Relaxed structures: Se

One point defect at a time was put into pure Se: Se vacancy; Se interstitial; Li interstitial. The perfect cell has 27 atoms. Its lattice was held, and the atoms relaxed.

A neutral Se vacancy in Se (P3221), 27-atom cell, relaxed in PBEsol (VASP):
{"group": "C2", "cell": {"a": 12.412, "b": 12.103, "c": 8.668, "beta": 92.02}, "sites": [["Se", "2b", 0, 0.3579, 0.5], ["Se", "2b", 0, 0.6932, 0.5], ["Se", "4c", 0.0151, 0.3231, 0.8613], ["Se", "4c", 0.0153, 0.9816, 0.8656], ["Se", "4c", 0.0162, 0.6511, 0.8609], ["Se", "4c", 0.136, 0.1547, 0.472], ["Se", "4c", 0.15, 0.8213, 0.4713], ["Se", "4c", 0.1553, 0.4873, 0.4704], ["Se", "4c", 0.1659, 0.1956, 0.8333], ["Se", "4c", 0.1695, 0.5278, 0.8288], ["Se", "4c", 0.1704, 0.8577, 0.8352], ["Se", "4c", 0.1762, 0.1561, 0.2087], ["Se", "4c", 0.18, 0.8177, 0.197], ["Se", "4c", 0.1801, 0.4865, 0.1943]]}

A neutral Se interstitial in Se (P3221), 27-atom cell, relaxed in PBEsol (VASP):
28
Lattice="0 6.9875 5.1293 -6.0513 3.4937 -5.1293 -6.0513 -3.4937 5.1293" pbc="T T T"
Se -5.133 4.554 -2.07
Se -5.694 2.368 -1.56
Se -2.641 2.964 -0.129
Se -4.484 6.299 -0.05
Se -7.041 2.529 0.459
Se -0.824 1.468 1.422
Se -2.56 4.632 1.643
Se -4.507 0.918 1.698
Se -10.517 4.515 1.667
Se -6.491 4.472 1.709
Se -8.551 7.879 1.712
Se -4.247 7.903 1.736
Se -8.625 0.431 1.757
Se -8.972 3.554 3.318
Se -1.074 3.714 3.347
Se -6.892 0.045 3.387
Se -2.952 0.133 3.418
Se -4.95 3.593 3.405
Se -7.061 6.868 3.369
Se -2.775 7.018 3.468
Se -4.542 -0.677 5.08
Se -6.458 2.698 5.09
Se -2.503 2.714 5.073
Se -8.481 5.862 5.062
Se -4.389 6.175 5.131
Se -0.445 6.453 5.212
Se -6.447 4.44 6.834
Se -4.96 3.616 8.577

A neutral Li interstitial in Se (P3221), 27-atom cell, relaxed in PBEsol (VASP):
28
Lattice="0 6.9875 5.1293 -6.0513 3.4937 -5.1293 -6.0513 -3.4937 5.1293" pbc="T T T"
Se -6.719 4.259 -3.485
Se -5.071 3.309 -1.626
Se -2.521 2.641 0.009
Se -8.572 6.079 0.003
Se -6.625 2.589 0.07
Se -4.378 6.146 0.089
Se -10.673 4.57 1.577
Se -8.598 0.913 1.697
Se -4.551 0.887 1.696
Se -6.597 4.377 1.73
Se -2.529 4.392 1.713
Se -8.592 7.825 1.697
Se -4.554 7.904 1.767
Li -10.852 2.19 2.576
Se -7.052 0.013 3.433
Se -2.997 0.019 3.381
Se -5.043 3.497 3.443
Se -0.979 3.503 3.449
Se -7.1 6.963 3.449
Se -3.027 6.993 3.454
Se -8.871 3.528 3.574
Se -4.607 -0.708 5.061
Se -6.566 2.622 5.137
Se -0.513 6.048 5.077
Se -8.622 6.107 5.143
Se -4.553 6.112 5.14
Se -6.573 4.377 6.833
Se -5.033 3.474 8.545
